Crystal record: V4MoCAs4 (P3m1)

This crystal was derived from W4MoCN4 (P3m1; itself made from WN by substitution) by replacing N by As, then replacing W by V.

Method
Structure relaxed by PBEsol in the program GPAW. Relaxed separately: the machine-learned potential PET-OMat-S and PBE (VASP).

Computing times, on virtual CPUs of a shared server
Method | k-points | One run
PBEsol (GPAW) | 12×12×2 | 81 s on 8 CPUs
PBE (VASP) | 12×12×2 | not given
PET-OMat-S | n/a | under 1 s on 1 CPU
One run is the wall time to compute the 10-atom cell from scratch, at fixed geometry with those k-points, plus any analysis of its bands, orbitals and charges, which differs between methods.

The density of states is a broadened average over interpolated bands, and can be 20% or more from the value at the Fermi level itself. The formation energy's elemental references include diamond-cubic C.

Structure
The crystal is trigonal (P3m1). Its primitive cell in JSON:
{"lattice_angstrom": [[0.0, -2.6891, 1.5526], [0.0, 2.6891, 1.5526], [-16.31, 0.0, 0.0]], "species": ["C", "As", "As", "As", "As", "Mo", "V", "V", "V", "V"], "fractional": [[0.0, 0.0, 0.598], [0.0, 0.0, 0.9967], [0.0, 0.0, 0.204], [0.0, 0.0, 0.412], [0.0, 0.0, 0.7895], [0.3333, 0.6667, 0.679], [0.3333, 0.6667, 0.1006], [0.3333, 0.6667, 0.308], [0.3333, 0.6667, 0.5187], [0.3333, 0.6667, 0.8935]]}

Properties
Formation energy (eV/atom): PBEsol gives −0.359, PET-OMat-S gives −0.303, PBE gives −0.302
Volume per atom (Å³): PBEsol gives 13.62, PET-OMat-S gives 14.06, PBE gives 14.06
Bulk modulus (GPa): PET-OMat-S gives 167
Density of states at E_F (states/eV per atom): PBEsol gives 0.48, PBE gives 0.50

It has no band gap in PBEsol, and the states at the Fermi level are mainly V d.

Stability
At 0 K, PET-OMat-S finds no imaginary vibration in a supercell of 40 atoms.